Relaxed structures from a DFT study of Au on Hf's site in HfO2 (P21/c)

They can include metastable forms and reference structures, such as a clean host or a free molecule. Learned potentials proposed many of the starting structures, and made any amorphous part.

A periodic cell (AuHf47O96, charge -2, atomic moments summing to 1 μB), relaxed in r2SCAN:
144
Lattice="-4.249 10.3634 -5.2171 -4.249 -10.3634 -5.2171 -6.8419 0 10.4537" pbc="T T T"
O -8.834 -1.492 -7.646
O -6.858 -4.331 -7.026
Hf -10.194 -0.199 -6.78
O -6.846 0.864 -6.811
Hf -8.046 -2.827 -6.309
Hf -8.041 2.323 -6.327
O -6.311 -1.771 -6.033
O -6.312 3.468 -6.022
O -4.585 -9.036 -5.434
O -4.483 -3.921 -5.339
O -9.606 1.234 -5.267
O -4.469 1.258 -5.316
O -4.485 6.386 -5.337
O -9.1 -1.264 -5.074
O -7.291 -3.473 -4.389
O -7.31 6.895 -4.407
O -7.327 1.772 -4.336
Hf -5.529 -7.608 -4.092
Hf -10.675 -2.364 -4.137
Hf -5.576 -2.379 -4.139
Hf -5.585 2.8 -4.136
Hf -5.591 7.981 -4.094
Hf -8.448 -4.983 -3.687
Hf -3.343 -4.961 -3.696
Hf -8.467 0.222 -3.684
Hf -3.366 0.215 -3.705
Hf -8.464 5.389 -3.695
Hf -3.349 5.381 -3.702
O -6.736 -6.074 -3.405
O -11.853 -0.871 -3.393
O -6.743 -0.862 -3.422
O -6.745 4.317 -3.411
O -10.021 -3.855 -2.724
O -4.922 -3.846 -2.729
O -10.037 1.331 -2.688
O -4.933 1.321 -2.726
O -4.928 6.433 -2.743
O -5.11 -8.917 -2.579
O -4.386 -6.483 -2.5
O -9.549 -1.343 -2.48
O -4.443 -1.339 -2.494
O -9.54 3.84 -2.486
O -4.435 3.819 -2.493
O -7.717 -4.332 -1.793
O -2.605 -4.3 -1.8
O -7.733 0.844 -1.771
O -12.812 0.891 -1.785
O -2.623 0.863 -1.818
O -7.723 6.043 -1.79
Hf -5.987 -5.421 -1.528
Hf -11.117 -0.228 -1.505
Hf -6.001 -0.22 -1.524
Hf -5.999 4.955 -1.528
Hf -8.888 -2.822 -1.088
Hf -3.796 -2.813 -1.085
Hf -8.899 2.362 -1.07
Hf -3.772 2.369 -1.077
Hf -8.87 7.569 -1.074
O -7.174 -6.916 -0.798
O -12.283 -1.748 -0.804
O -7.174 -1.738 -0.813
O -2.135 -1.699 -0.803
O -7.177 3.44 -0.808
O -2.078 3.465 -0.804
O -7.18 8.652 -0.784
O -10.443 -3.948 -0.116
O -5.367 -3.934 -0.117
O -10.474 1.251 -0.087
O -5.36 1.252 -0.117
O -10.454 6.449 -0.105
O -5.356 6.427 -0.115
O -9.972 -6.448 0.132
O -4.878 -6.436 0.12
O -9.963 -1.267 0.117
O -4.886 -1.257 0.119
O -9.946 3.942 0.121
O -4.871 3.921 0.117
O -8.15 -8.638 0.821
O -13.261 -3.47 0.817
O -8.154 -3.46 0.814
O -8.163 1.719 0.824
O -3.057 1.73 0.816
O -8.147 6.904 0.822
Au -14.147 0.127 0.931
O -13.295 2.002 0.888
Hf -6.42 -7.567 1.093
Hf -11.515 -2.403 1.096
Hf -6.435 -2.377 1.089
Hf -11.519 2.843 1.11
Hf -6.436 2.797 1.085
Hf -9.313 -4.976 1.538
Hf -4.216 0.218 1.53
Hf -9.314 5.402 1.537
Hf -9.348 0.203 1.552
O -7.592 -6.043 1.802
O -12.554 -0.876 1.828
O -7.605 -0.865 1.801
O -2.533 -0.87 1.793
O -7.597 4.309 1.804
O -12.66 4.406 1.794
O -10.886 -3.866 2.505
O -5.774 -3.848 2.493
O -5.801 1.334 2.493
O -10.888 1.355 2.522
O -10.874 6.53 2.508
O -10.397 -6.519 2.744
O -10.343 -1.354 2.745
O -5.307 -1.344 2.729
O -5.292 3.832 2.732
O -10.392 3.858 2.75
O -10.4 9.033 2.721
O -8.571 -4.302 3.422
O -3.513 0.83 3.434
O -8.578 0.863 3.43
O -8.569 6.025 3.427
Hf -11.987 -5.412 3.721
Hf -6.846 -5.382 3.695
Hf -12.055 -0.2 3.709
Hf -6.86 -0.219 3.699
Hf -6.853 4.947 3.699
Hf -11.988 4.956 3.718
Hf -9.76 -2.799 4.145
Hf -4.632 2.354 4.137
Hf -9.764 7.533 4.139
Hf -9.736 -7.958 4.161
Hf -9.761 2.364 4.155
O -7.999 -6.88 4.395
O -8.028 -1.722 4.423
O -8.028 3.446 4.42
O -6.205 1.251 5.105
O -10.959 8.929 5.247
O -10.848 -6.412 5.341
O -5.722 -1.252 5.341
O -10.854 -1.257 5.353
O -10.825 3.901 5.355
O -9.016 -3.438 6.041
O -8.998 1.706 6.038
Hf -7.289 -2.371 6.309
Hf -7.288 2.796 6.318
Hf -5.071 0.217 6.756
O -8.477 -0.872 7.03
O -8.462 4.297 7.036
O -6.627 1.326 7.699
Hf -7.755 -0.237 8.912

A periodic cell (AuHf47O96, atomic moments summing to 0.9 μB), relaxed in r2SCAN:
144
Lattice="-4.249 10.3634 -5.2171 -4.249 -10.3634 -5.2171 -6.8419 0 10.4537" pbc="T T T"
Au -7.514 0.082 -8.678
O -9.142 1.255 -7.989
O -8.787 -1.462 -7.625
O -6.853 -4.304 -7.027
O -6.795 0.914 -7.005
Hf -10.287 -0.241 -6.721
Hf -8.031 -2.848 -6.264
Hf -8.054 2.407 -6.301
O -6.325 -1.699 -6.021
O -6.326 3.467 -6.021
O -4.623 -8.938 -5.516
O -9.605 1.261 -5.357
O -4.494 -3.904 -5.342
O -4.485 1.259 -5.33
O -4.485 6.473 -5.329
O -9.135 -1.259 -5.066
O -7.284 -3.467 -4.387
O -7.289 1.707 -4.435
O -7.297 6.904 -4.402
Hf -5.549 -7.586 -4.182
Hf -10.693 -2.382 -4.108
Hf -5.571 -2.375 -4.125
Hf -5.581 2.812 -4.129
Hf -5.588 8.001 -4.112
Hf -8.46 -4.985 -3.68
Hf -3.354 -4.961 -3.697
Hf -8.469 0.211 -3.689
Hf -3.349 0.227 -3.681
Hf -8.476 5.402 -3.685
Hf -3.359 5.402 -3.692
O -6.748 -6.063 -3.412
O -11.865 -0.88 -3.394
O -6.751 -0.872 -3.408
O -6.769 4.299 -3.407
O -10.034 -3.852 -2.708
O -4.918 -3.852 -2.724
O -10.037 1.329 -2.727
O -4.941 1.336 -2.728
O -4.936 6.473 -2.724
O -4.45 -6.546 -2.502
O -9.552 -1.338 -2.473
O -4.438 -1.336 -2.49
O -9.554 3.841 -2.485
O -4.448 3.843 -2.494
O -7.726 -4.32 -1.791
O -2.617 -4.311 -1.793
O -12.834 0.867 -1.8
O -7.729 0.868 -1.799
O -2.643 0.874 -1.808
O -7.732 6.05 -1.794
Hf -6.013 -5.404 -1.533
Hf -11.125 -0.218 -1.51
Hf -6.008 -0.216 -1.519
Hf -6.015 4.963 -1.52
Hf -8.892 -2.808 -1.077
Hf -3.777 -2.8 -1.074
Hf -8.906 2.37 -1.075
Hf -3.8 2.384 -1.079
Hf -8.915 7.547 -1.066
O -7.185 -6.901 -0.795
O -12.285 -1.732 -0.79
O -7.179 -1.726 -0.799
O -2.047 -1.713 -0.793
O -7.192 3.457 -0.797
O -2.117 3.511 -0.8
O -7.205 8.637 -0.776
O -10.469 -3.932 -0.104
O -5.352 -3.929 -0.114
O -10.466 1.249 -0.104
O -5.367 1.258 -0.113
O -10.476 6.432 -0.097
O -5.355 6.427 -0.099
O -9.982 -6.438 0.124
O -4.867 -6.443 0.115
O -9.972 -1.265 0.13
O -4.872 -1.255 0.123
O -9.983 3.921 0.135
O -4.885 3.922 0.123
O -8.152 -8.651 0.805
O -8.157 -3.467 0.818
O -13.275 -3.438 0.835
O -8.158 1.717 0.815
O -3.051 1.721 0.804
O -13.294 1.775 0.803
O -8.163 6.892 0.823
Hf -6.444 -7.561 1.09
Hf -11.52 -2.422 1.072
Hf -6.439 -2.378 1.095
Hf -11.572 2.8 1.106
Hf -6.447 2.808 1.093
Hf -9.322 -4.981 1.541
Hf -9.329 0.216 1.53
Hf -4.226 0.221 1.526
Hf -9.345 5.397 1.541
O -7.614 -6.066 1.822
O -12.604 -0.855 1.823
O -7.615 -0.873 1.813
O -2.533 -0.883 1.826
O -12.722 4.332 1.831
O -7.623 4.312 1.818
O -10.887 -3.858 2.504
O -5.794 -3.852 2.504
O -10.889 1.331 2.515
O -5.791 1.334 2.495
O -10.903 6.523 2.516
O -10.424 -6.524 2.734
O -10.4 -1.35 2.746
O -5.31 -1.339 2.742
O -5.307 3.845 2.732
O -10.42 3.851 2.749
O -10.425 9.037 2.773
O -8.585 -4.324 3.432
O -8.592 0.865 3.429
O -3.476 0.878 3.414
O -8.597 6.06 3.44
Hf -11.983 -5.401 3.711
Hf -6.87 -5.414 3.719
Hf -6.873 -0.22 3.706
Hf -11.984 4.978 3.715
Hf -6.875 4.964 3.697
Hf -11.901 -0.24 3.752
Hf -9.784 -8.015 4.147
Hf -9.758 2.381 4.146
Hf -4.653 2.373 4.136
Hf -9.746 -2.827 4.153
Hf -9.76 7.572 4.156
O -8.052 -6.9 4.442
O -8.045 -1.724 4.434
O -8.044 3.461 4.42
O -6.215 1.256 5.092
O -10.857 -6.393 5.344
O -10.834 -1.255 5.357
O -5.742 -1.263 5.36
O -10.86 3.937 5.352
O -10.871 9.224 5.424
O -9.022 -3.458 6.048
O -9.025 1.731 6.039
Hf -7.309 -2.362 6.338
Hf -7.301 2.809 6.313
Hf -5.079 0.215 6.748
O -8.48 -0.859 7.044
O -8.481 4.316 7.031
O -6.637 1.32 7.669
Hf -7.738 -0.159 8.95

A periodic cell (AuHf23O48, net moment 1 μB), relaxed in HSE06:
72
Lattice="5.9776 -5.1817 -5.2301 5.9776 5.1817 -5.2301 3.3847 0 10.4407" pbc="T T T"
O 8.466 0.901 -7.035
Hf 10.158 -0.238 -6.751
Hf 7.272 -2.818 -6.328
Hf 7.301 2.408 -6.317
O 8.995 -1.712 -6.012
O 10.839 1.27 -5.389
O 11.311 -1.253 -5.1
O 6.204 -1.189 -5.13
O 6.214 4.085 -5.027
O 7.998 -3.41 -4.443
O 8.03 1.762 -4.413
Hf 9.782 2.775 -4.183
Hf 9.734 -2.381 -4.138
Hf 6.864 0.232 -3.713
Hf 11.985 0.208 -3.726
O 8.591 -0.844 -3.426
O 5.344 -3.936 -2.803
O 10.406 1.334 -2.761
O 5.295 1.298 -2.742
O 5.779 -1.365 -2.526
O 10.898 -1.326 -2.502
O 5.694 3.74 -2.427
O 7.67 -4.277 -1.824
O 2.503 0.879 -1.824
O 7.605 0.864 -1.807
O 12.703 0.882 -1.849
Hf 4.208 -0.212 -1.554
Hf 9.334 -0.205 -1.541
Hf 14.451 -0.146 -1.527
Hf 6.426 -2.77 -1.112
Hf 6.436 2.344 -1.064
O 3.05 -1.72 -0.81
O 8.156 -1.722 -0.83
O 8.147 3.485 -0.821
O 4.867 1.247 -0.112
O 9.976 1.272 -0.135
O 5.372 -1.264 0.088
O 10.461 -1.244 0.1
O 7.182 -3.47 0.753
O 7.185 1.726 0.812
O 12.293 1.719 0.778
Hf 8.898 -2.367 1.066
Hf 8.891 2.828 1.09
Hf 6.001 0.218 1.517
Hf 11.105 0.229 1.512
O 7.714 -0.873 1.797
O 12.797 -0.875 1.815
O 2.705 -0.835 1.793
Au 0.982 0.097 1.765
O 7.721 4.326 1.799
O 9.57 -3.853 2.419
O 4.444 1.338 2.493
O 9.547 1.353 2.48
O 4.924 -1.337 2.712
O 10.014 -1.323 2.708
O 10.027 3.867 2.74
O 6.751 0.898 3.393
Hf 3.429 -0.229 3.726
Hf 8.463 -0.191 3.688
Hf 5.583 -2.809 4.13
Hf 5.598 2.403 4.125
O 7.239 -1.651 4.42
O 7.323 3.492 4.423
O 8.982 -3.737 4.902
O 4.026 1.266 5.076
O 9.12 1.326 5.089
O 4.486 -1.251 5.339
O 6.327 1.738 6.011
Hf 8.063 -2.395 6.249
Hf 8.033 2.838 6.312
Hf 5.169 0.224 6.733
O 6.858 -0.884 7.022

A periodic cell (AuHf23O48, charge -2, net moment 1 μB), relaxed in HSE06:
72
Lattice="5.9776 -5.1817 -5.2301 5.9776 5.1817 -5.2301 3.3847 0 10.4407" pbc="T T T"
O 8.444 0.807 -7.032
Hf 10.277 -0.197 -6.825
Hf 7.348 -2.768 -6.316
Hf 7.313 2.344 -6.339
O 9.063 -1.702 -6.07
O 10.864 1.231 -5.306
O 6.126 3.767 -5.227
O 6.228 -1.253 -5.138
O 11.381 -1.245 -5.115
O 8.015 -3.194 -4.361
O 8.037 1.756 -4.425
Hf 9.796 -2.334 -4.161
Hf 9.807 2.784 -4.162
Hf 6.884 0.204 -3.73
Hf 11.989 0.231 -3.711
O 8.662 -0.777 -3.455
O 5.304 1.258 -2.765
O 10.421 1.344 -2.72
O 5.13 -3.737 -2.607
O 5.852 -1.325 -2.535
O 10.913 -1.323 -2.507
O 5.661 3.696 -2.46
O 2.536 0.878 -1.813
O 7.609 0.856 -1.814
O 12.718 0.853 -1.812
O 7.625 -4.33 -1.604
Hf 4.246 -0.241 -1.558
Hf 14.436 -0.235 -1.565
Hf 9.331 -0.21 -1.537
Hf 6.446 -2.855 -1.135
Hf 6.426 2.363 -1.11
O 3.064 -1.755 -0.84
O 8.179 -1.726 -0.834
O 8.175 3.403 -0.839
O 4.862 1.253 -0.13
O 9.979 1.256 -0.126
O 5.367 -1.252 0.08
O 10.472 -1.255 0.1
O 7.166 1.731 0.82
O 12.277 1.739 0.8
O 7.145 -3.391 0.869
Au 1.205 0.129 0.892
Hf 8.898 -2.383 1.064
Hf 8.9 2.795 1.055
Hf 5.992 0.201 1.52
Hf 11.127 0.214 1.507
O 12.827 -0.859 1.743
O 2.785 -0.856 1.791
O 7.75 -0.839 1.773
O 7.747 4.333 1.769
O 9.581 -3.862 2.454
O 9.542 1.336 2.475
O 4.448 1.355 2.485
O 5.001 -1.347 2.714
O 10.033 -1.346 2.706
O 10.056 3.839 2.686
O 6.747 0.859 3.412
Hf 3.29 -0.196 3.677
Hf 8.462 -0.232 3.688
Hf 5.585 -2.792 4.131
Hf 5.568 2.368 4.124
O 7.296 -1.725 4.399
O 7.248 3.465 4.386
O 9.039 -3.866 4.989
O 9.125 1.214 5.084
O 4.024 1.258 5.108
O 4.487 -1.255 5.321
O 6.324 1.708 6.014
Hf 8.087 -2.433 6.322
Hf 8.036 2.801 6.319
Hf 5.156 0.201 6.732
O 6.88 -0.894 7.012

A periodic cell (AuHf23O48, net moment 1 μB), relaxed in DD-RSH-CAM:
72
Lattice="5.9776 -5.1817 -5.2301 5.9776 5.1817 -5.2301 3.3847 0 10.4407" pbc="T T T"
O 8.473 0.909 -7.051
Hf 10.155 -0.238 -6.748
Hf 7.273 -2.815 -6.333
Hf 7.31 2.41 -6.32
O 8.987 -1.703 -5.991
O 10.849 1.274 -5.392
O 11.301 -1.257 -5.089
O 6.193 -1.187 -5.128
O 6.2 4.086 -5.018
O 8.004 -3.419 -4.453
O 8.041 1.745 -4.43
Hf 9.777 2.776 -4.184
Hf 9.739 -2.382 -4.131
Hf 6.871 0.227 -3.715
Hf 11.991 0.207 -3.724
O 8.586 -0.858 -3.409
O 5.359 -3.943 -2.81
O 10.418 1.333 -2.767
O 5.307 1.288 -2.747
O 5.769 -1.365 -2.521
O 10.892 -1.324 -2.495
O 5.673 3.732 -2.412
O 7.671 -4.268 -1.852
O 12.712 0.897 -1.863
O 2.51 0.892 -1.839
O 7.614 0.875 -1.822
Hf 4.202 -0.21 -1.552
Hf 9.332 -0.201 -1.54
Hf 14.449 -0.14 -1.526
Hf 6.429 -2.767 -1.111
Hf 6.44 2.347 -1.065
O 3.047 -1.713 -0.798
O 8.149 -1.712 -0.817
O 8.139 3.5 -0.808
O 4.877 1.25 -0.117
O 9.986 1.274 -0.139
O 5.365 -1.267 0.093
O 10.45 -1.246 0.105
O 7.191 -3.483 0.737
O 7.192 1.716 0.799
O 12.302 1.707 0.764
Hf 8.894 -2.369 1.064
Hf 8.887 2.826 1.087
Hf 6.005 0.219 1.515
Hf 11.107 0.228 1.51
O 7.705 -0.884 1.812
O 12.787 -0.887 1.832
O 2.685 -0.847 1.807
Au 0.982 0.093 1.758
O 7.715 4.313 1.816
O 9.581 -3.852 2.412
O 4.455 1.334 2.49
O 9.556 1.352 2.475
O 4.913 -1.334 2.716
O 10.004 -1.32 2.711
O 10.017 3.868 2.746
O 6.759 0.909 3.379
Hf 3.425 -0.225 3.723
Hf 8.46 -0.188 3.688
Hf 5.585 -2.807 4.133
Hf 5.602 2.404 4.128
O 7.231 -1.639 4.434
O 7.317 3.505 4.439
O 8.987 -3.724 4.889
O 4.037 1.268 5.072
O 9.132 1.332 5.086
O 4.474 -1.252 5.341
O 6.335 1.727 5.998
Hf 8.064 -2.401 6.247
Hf 8.032 2.837 6.317
Hf 5.173 0.222 6.732
O 6.852 -0.896 7.036

A periodic cell (AuHf23O48, charge -1), relaxed in DD-RSH-CAM:
72
Lattice="5.9776 -5.1817 -5.2301 5.9776 5.1817 -5.2301 3.3847 0 10.4407" pbc="T T T"
O 8.449 0.819 -7.046
Hf 10.271 -0.184 -6.817
Hf 7.365 -2.733 -6.352
Hf 7.322 2.328 -6.339
O 9.046 -1.689 -6.026
O 10.857 1.252 -5.297
O 6.217 -1.284 -5.13
O 11.367 -1.239 -5.099
O 6.184 3.798 -5.131
O 8.045 -3.292 -4.365
O 8.05 1.732 -4.433
Hf 9.786 2.789 -4.173
Hf 9.825 -2.33 -4.143
Hf 6.887 0.192 -3.72
Hf 11.987 0.239 -3.708
O 8.64 -0.829 -3.427
O 5.312 1.25 -2.759
O 10.435 1.345 -2.722
O 5.13 -3.737 -2.609
O 5.829 -1.316 -2.524
O 10.915 -1.321 -2.493
O 5.638 3.691 -2.436
O 2.535 0.894 -1.816
O 7.619 0.869 -1.833
O 12.74 0.867 -1.814
O 7.618 -4.299 -1.639
Hf 14.419 -0.253 -1.585
Hf 4.24 -0.231 -1.545
Hf 9.328 -0.211 -1.532
Hf 6.437 -2.84 -1.127
Hf 6.434 2.364 -1.106
O 3.046 -1.742 -0.826
O 8.161 -1.703 -0.806
O 8.173 3.422 -0.843
O 4.871 1.264 -0.125
O 9.991 1.26 -0.13
O 10.466 -1.259 0.104
O 5.343 -1.243 0.093
Au 1.221 0.158 0.795
O 7.176 1.719 0.807
O 12.294 1.717 0.776
O 7.151 -3.406 0.851
Hf 8.884 -2.379 1.064
Hf 8.9 2.79 1.05
Hf 5.995 0.205 1.521
Hf 11.127 0.214 1.503
O 2.678 -0.777 1.708
O 7.723 -0.861 1.804
O 12.813 -0.88 1.772
O 7.736 4.317 1.781
O 9.578 -3.849 2.468
O 9.548 1.33 2.469
O 4.46 1.361 2.491
O 4.892 -1.334 2.699
O 10.024 -1.331 2.707
O 10.033 3.836 2.713
O 6.74 0.853 3.414
Hf 3.268 -0.164 3.672
Hf 8.453 -0.227 3.691
Hf 5.572 -2.784 4.131
Hf 5.576 2.369 4.142
O 7.307 -1.748 4.408
O 7.295 3.445 4.414
O 9.181 -3.967 5.06
O 9.141 1.223 5.085
O 4.023 1.256 5.106
O 4.484 -1.258 5.333
O 6.32 1.699 6.018
Hf 8.059 -2.414 6.35
Hf 8.03 2.788 6.352
Hf 5.144 0.202 6.743
O 6.863 -0.903 7.033

A periodic cell (AuHf23O48, charge -2, net moment 1 μB), relaxed in DD-RSH-CAM:
72
Lattice="5.9776 -5.1817 -5.2301 5.9776 5.1817 -5.2301 3.3847 0 10.4407" pbc="T T T"
O 8.45 0.819 -7.047
Hf 10.271 -0.191 -6.824
Hf 7.352 -2.765 -6.322
Hf 7.313 2.346 -6.34
O 9.058 -1.69 -6.062
O 10.875 1.233 -5.308
O 6.118 3.761 -5.229
O 6.221 -1.259 -5.136
O 11.374 -1.246 -5.112
O 8.035 -3.206 -4.389
O 8.043 1.743 -4.438
Hf 9.798 -2.33 -4.163
Hf 9.803 2.782 -4.165
Hf 6.884 0.199 -3.729
Hf 11.99 0.229 -3.712
O 8.653 -0.79 -3.441
O 5.311 1.254 -2.768
O 10.43 1.343 -2.723
O 5.139 -3.738 -2.607
O 5.842 -1.322 -2.532
O 10.904 -1.32 -2.5
O 5.641 3.687 -2.452
O 2.535 0.88 -1.82
O 7.614 0.868 -1.827
O 12.725 0.864 -1.825
O 7.636 -4.313 -1.611
Hf 4.241 -0.242 -1.558
Hf 14.435 -0.232 -1.568
Hf 9.328 -0.206 -1.537
Hf 6.446 -2.85 -1.131
Hf 6.426 2.363 -1.107
O 3.054 -1.745 -0.825
O 8.171 -1.712 -0.82
O 8.167 3.414 -0.827
O 4.871 1.253 -0.133
O 9.99 1.26 -0.13
O 5.354 -1.251 0.085
O 10.463 -1.254 0.104
O 7.176 1.719 0.806
O 12.289 1.726 0.783
O 7.152 -3.399 0.858
Au 1.194 0.125 0.917
Hf 8.895 -2.383 1.063
Hf 8.898 2.795 1.054
Hf 5.998 0.2 1.52
Hf 11.129 0.216 1.507
O 2.775 -0.873 1.806
O 12.821 -0.867 1.754
O 7.744 -0.85 1.787
O 7.738 4.322 1.781
O 9.587 -3.861 2.448
O 9.551 1.335 2.469
O 4.459 1.354 2.48
O 4.996 -1.343 2.716
O 10.025 -1.341 2.708
O 10.045 3.841 2.687
O 6.754 0.87 3.4
Hf 3.288 -0.194 3.676
Hf 8.46 -0.228 3.687
Hf 5.588 -2.788 4.129
Hf 5.571 2.37 4.126
O 7.293 -1.716 4.411
O 7.241 3.478 4.4
O 9.063 -3.871 4.989
O 9.136 1.212 5.079
O 4.034 1.262 5.104
O 4.479 -1.257 5.324
O 6.33 1.697 6.003
Hf 8.085 -2.436 6.323
Hf 8.033 2.797 6.317
Hf 5.156 0.199 6.734
O 6.872 -0.904 7.025

A periodic cell (AuHf23O48, charge -3), relaxed in DD-RSH-CAM:
72
Lattice="5.9776 -5.1817 -5.2301 5.9776 5.1817 -5.2301 3.3847 0 10.4407" pbc="T T T"
O 8.458 0.878 -7.132
Hf 10.247 -0.157 -6.846
Hf 7.307 -2.769 -6.365
Hf 7.297 2.389 -6.357
O 9.022 -1.622 -6.077
O 10.89 1.246 -5.322
O 6.151 3.82 -5.281
O 6.214 -1.214 -5.16
O 11.354 -1.222 -5.106
O 8.112 1.6 -4.589
O 8.01 -3.196 -4.506
Hf 9.784 -2.294 -4.207
Hf 9.79 2.754 -4.193
Hf 6.88 0.222 -3.758
Hf 12.018 0.238 -3.701
O 8.621 -0.827 -3.415
O 8.435 3.599 -3.003
O 5.339 1.289 -2.808
O 10.452 1.355 -2.747
O 5.154 -3.708 -2.621
O 5.854 -1.296 -2.539
O 10.9 -1.284 -2.51
O 5.605 3.726 -2.45
O 2.544 0.906 -1.863
O 7.653 0.937 -1.868
O 12.727 0.902 -1.822
O 7.677 -4.249 -1.582
Hf 4.249 -0.209 -1.584
Hf 9.33 -0.186 -1.548
Hf 14.487 -0.183 -1.514
Hf 6.438 -2.825 -1.138
Hf 6.471 2.428 -1.143
O 3.071 -1.742 -0.856
O 8.147 -1.657 -0.806
O 8.073 3.581 -0.611
O 4.909 1.305 -0.19
O 9.988 1.301 -0.153
O 5.335 -1.218 0.073
O 10.451 -1.229 0.083
O 12.294 1.76 0.742
O 7.203 1.721 0.782
O 7.154 -3.376 0.862
Hf 8.893 -2.355 1.049
Hf 8.898 2.845 1.097
Au 2.027 0.058 1.164
Hf 5.997 0.247 1.487
Hf 11.135 0.253 1.476
O 12.815 -0.831 1.724
O 7.725 -0.835 1.782
O 7.729 4.325 1.867
O 9.607 -3.841 2.406
O 4.472 1.401 2.443
O 9.544 1.358 2.468
O 10.076 3.88 2.649
O 4.945 -1.27 2.666
O 10.007 -1.308 2.676
O 6.764 0.923 3.367
Hf 3.27 -0.235 3.688
Hf 8.456 -0.194 3.671
Hf 5.596 -2.758 4.1
Hf 5.58 2.402 4.111
O 7.255 -1.642 4.393
O 7.219 3.547 4.413
O 9.025 -3.759 4.904
O 4.05 1.274 5.08
O 9.122 1.254 5.06
O 4.479 -1.242 5.292
O 6.355 1.733 5.975
Hf 8.117 -2.443 6.282
Hf 8.08 2.871 6.273
Hf 5.19 0.229 6.695
O 6.897 -0.877 6.998

A periodic cell (AuHf23O48, charge +1), relaxed in HSE06:
72
Lattice="5.9776 -5.1817 -5.2301 5.9776 5.1817 -5.2301 3.3847 0 10.4407" pbc="T T T"
O 8.484 0.891 -7.034
Hf 10.131 -0.251 -6.727
Hf 7.319 2.399 -6.328
O 8.966 -1.75 -5.962
O 10.838 1.271 -5.402
O 11.281 -1.274 -5.121
O 6.195 -1.184 -5.125
O 6.206 4.129 -5.027
O 7.932 -3.572 -4.392
O 8.039 1.744 -4.431
Hf 9.775 2.767 -4.186
Hf 9.729 -2.405 -4.118
Hf 6.864 0.24 -3.704
Hf 11.989 0.205 -3.737
O 8.558 -0.891 -3.416
O 5.365 -3.923 -2.82
O 10.407 1.318 -2.78
O 5.311 1.383 -2.721
O 5.757 -1.337 -2.511
O 10.883 -1.342 -2.522
O 5.869 3.878 -2.487
O 12.699 0.891 -1.875
O 7.659 -4.274 -1.822
O 2.494 0.895 -1.828
O 7.619 0.874 -1.822
Hf 9.338 -0.209 -1.55
Hf 4.191 -0.197 -1.544
Hf 14.439 -0.135 -1.549
Hf 6.422 -2.738 -1.092
Hf 6.474 2.349 -1.05
O 3.047 -1.709 -0.801
O 8.15 -1.709 -0.817
O 8.157 3.497 -0.8
O 4.876 1.249 -0.107
O 9.988 1.266 -0.143
O 5.364 -1.27 0.101
O 10.465 -1.246 0.099
O 7.187 -3.48 0.737
O 7.202 1.708 0.786
O 12.303 1.702 0.772
Hf 8.895 -2.363 1.058
Hf 8.902 2.827 1.093
Hf 6.006 0.221 1.517
Hf 11.115 0.219 1.506
O 2.678 -0.853 1.821
O 7.705 -0.886 1.81
Au 0.972 0.107 1.772
O 7.709 4.309 1.802
O 12.821 -0.906 1.866
O 9.57 -3.851 2.411
O 4.443 1.322 2.495
O 9.577 1.339 2.47
O 4.899 -1.342 2.717
O 10.011 -1.332 2.711
O 10.015 3.861 2.749
O 6.765 0.916 3.373
Hf 3.445 -0.233 3.743
Hf 8.46 -0.19 3.68
Hf 5.579 -2.818 4.133
Hf 10.62 -2.829 4.102
Hf 5.6 2.397 4.123
O 7.22 -1.632 4.429
O 7.32 3.507 4.429
O 8.956 -3.716 4.88
O 4.037 1.268 5.074
O 9.129 1.341 5.084
O 4.488 -1.251 5.351
O 6.342 1.734 5.994
Hf 8.047 -2.37 6.235
Hf 8.034 2.843 6.279
Hf 5.173 0.234 6.736
O 6.855 -0.87 7.033

A periodic cell (AuHf23O48, atomic moments summing to 0.9 μB), relaxed in HSE06:
72
Lattice="5.9776 -5.1817 -5.2301 5.9776 5.1817 -5.2301 3.3847 0 10.4407" pbc="T T T"
O 8.473 0.906 -7.046
Hf 10.155 -0.242 -6.751
Hf 7.273 -2.818 -6.33
Hf 7.306 2.402 -6.319
O 8.989 -1.704 -6.004
O 10.845 1.271 -5.394
O 11.307 -1.252 -5.093
O 6.196 -1.187 -5.125
O 6.199 4.074 -5.029
O 8.011 -3.409 -4.457
O 8.038 1.751 -4.425
Hf 9.783 2.775 -4.186
Hf 9.736 -2.374 -4.14
Hf 6.867 0.234 -3.712
Hf 11.987 0.211 -3.723
O 8.585 -0.851 -3.416
O 5.343 -3.928 -2.802
O 10.413 1.333 -2.766
O 5.301 1.293 -2.748
O 5.773 -1.366 -2.519
O 10.893 -1.324 -2.494
O 5.681 3.731 -2.418
O 12.709 0.891 -1.858
O 7.68 -4.266 -1.821
O 2.508 0.886 -1.832
O 7.612 0.872 -1.817
Hf 4.206 -0.215 -1.556
Hf 9.333 -0.206 -1.543
Hf 14.447 -0.146 -1.53
Hf 6.429 -2.769 -1.104
Hf 6.438 2.341 -1.063
O 3.044 -1.713 -0.8
O 8.15 -1.711 -0.818
O 8.142 3.492 -0.811
O 4.874 1.247 -0.118
O 9.983 1.273 -0.141
O 5.366 -1.264 0.094
O 10.455 -1.245 0.106
O 7.187 -3.475 0.748
O 7.191 1.718 0.802
O 12.299 1.711 0.768
Hf 8.896 -2.364 1.065
Hf 8.888 2.83 1.088
Hf 6.004 0.222 1.519
Hf 11.108 0.231 1.512
O 7.708 -0.879 1.806
O 12.79 -0.883 1.824
O 2.709 -0.849 1.808
Au 0.978 0.095 1.764
O 7.714 4.318 1.808
O 9.576 -3.853 2.411
O 4.45 1.338 2.487
O 9.553 1.351 2.472
O 4.921 -1.335 2.72
O 10.007 -1.321 2.711
O 10.02 3.866 2.746
O 6.758 0.907 3.384
Hf 3.431 -0.232 3.728
Hf 8.461 -0.193 3.685
Hf 5.586 -2.811 4.133
Hf 5.599 2.4 4.126
O 7.233 -1.643 4.426
O 7.314 3.5 4.432
O 8.984 -3.731 4.892
O 4.033 1.267 5.071
O 9.127 1.328 5.083
O 4.48 -1.252 5.346
O 6.332 1.729 6.002
Hf 8.061 -2.391 6.241
Hf 8.028 2.837 6.311
Hf 5.171 0.226 6.736
O 6.851 -0.893 7.03
